Relaxed structures: SrCa2Ga

Films of SrCa2Ga with (110) faces were cut to different thicknesses. Each has the bulk's composition, and bare surfaces. Indices refer to the conventional cell of the ordered crystal (P4/mmm). The in-plane lattice was held at the bulk's, and all atoms relaxed.

SrCa2Ga (P4/mmm), relaxed in r2SCAN (VASP):
{"group": "P4/mmm", "cell": {"a": 3.789, "c": 10.016}, "sites": [["Ca", "2h", 0.5, 0.5, 0.325], ["Ga", "1b", 0, 0, 0.5], ["Sr", "1a", 0, 0, 0]]}

SrCa2Ga (P4/mmm), relaxed in PBEsol (GPAW):
{"group": "P4/mmm", "cell": {"a": 3.752, "c": 9.763}, "sites": [["Ca", "2h", 0.5, 0.5, 0.3217], ["Ga", "1b", 0, 0, 0.5], ["Sr", "1a", 0, 0, 0]]}

The (110) surface of SrCa2Ga (P4/mmm), 5.3 Å film, relaxed in r2SCAN (VASP):
8
Lattice="10.0176 0 0 0 5.3582 0 0 0 15.6493" pbc="T T F"
Sr 0 2.679 6.277
Ca 3.172 0 6.536
Ca 6.845 0 6.536
Ga 5.009 2.679 6.665
Ga 5.009 0 8.985
Ca 3.172 2.679 9.113
Ca 6.845 2.679 9.113
Sr 0 0 9.372

The (110) surface of SrCa2Ga (P4/mmm), 5.3 Å film, relaxed in PBEsol (GPAW):
8
Lattice="9.7637 0 0 0 5.3056 0 0 0 15.6493" pbc="T T F"
Sr 0 2.653 6.305
Ca 3.069 0 6.542
Ca 6.695 0 6.542
Ga 4.882 2.653 6.689
Ga 4.882 0 8.961
Ca 3.069 2.653 9.108
Ca 6.695 2.653 9.108
Sr 0 0 9.344

The (110) surface of SrCa2Ga (P4/mmm), 7.9 Å film, relaxed in r2SCAN (VASP):
12
Lattice="10.0176 0 0 0 5.3582 0 0 0 18.2987" pbc="T T F"
Sr 0 2.679 6.053
Ca 3.273 0 6.534
Ca 6.744 0 6.534
Ga 5.009 2.679 6.578
Sr 0 0 9.149
Ga 5.009 0 9.149
Ca 3.211 2.679 9.149
Ca 6.807 2.679 9.149
Ga 5.009 2.679 11.721
Ca 3.273 0 11.765
Ca 6.744 0 11.765
Sr 0 2.679 12.246

The (110) surface of SrCa2Ga (P4/mmm), 7.9 Å film, relaxed in PBEsol (GPAW):
12
Lattice="9.7637 0 0 0 5.3056 0 0 0 18.2987" pbc="T T F"
Sr 0 2.653 6.109
Ca 3.159 0 6.565
Ca 6.604 0 6.565
Ga 4.882 2.653 6.635
Sr 0 0 9.149
Ga 4.882 0 9.149
Ca 3.076 2.653 9.149
Ca 6.687 2.653 9.149
Ca 3.159 0 11.733
Ca 6.604 0 11.733
Ga 4.882 2.653 11.663
Sr 0 2.653 12.19

The (110) surface of SrCa2Ga (P4/mmm), 10.6 Å film, relaxed in r2SCAN (VASP):
16
Lattice="10.0176 0 0 0 5.3582 0 0 0 20.948" pbc="T T F"
Sr 0 2.679 5.98
Ca 3.222 0 6.519
Ca 6.796 0 6.519
Ga 5.009 2.679 6.687
Sr 0 0 8.984
Ga 5.009 0 9.067
Ca 3.196 2.679 9.184
Ca 6.821 2.679 9.184
Ca 3.196 0 11.764
Ca 6.821 0 11.764
Ga 5.009 2.679 11.881
Sr 0 2.679 11.964
Ga 5.009 0 14.261
Ca 3.222 2.679 14.429
Ca 6.796 2.679 14.429
Sr 0 0 14.968

The (110) surface of SrCa2Ga (P4/mmm), 10.6 Å film, relaxed in PBEsol (GPAW):
16
Lattice="9.7637 0 0 0 5.3056 0 0 0 20.948" pbc="T T F"
Sr 0 2.653 6.054
Ca 3.12 0 6.559
Ca 6.644 0 6.559
Ga 4.882 2.653 6.73
Sr 0 0 9.01
Ga 4.882 0 9.091
Ca 3.077 2.653 9.197
Ca 6.686 2.653 9.197
Ca 3.077 0 11.751
Ca 6.686 0 11.751
Sr 0 2.653 11.938
Ga 4.882 2.653 11.857
Ga 4.882 0 14.218
Ca 3.12 2.653 14.389
Ca 6.644 2.653 14.389
Sr 0 0 14.894
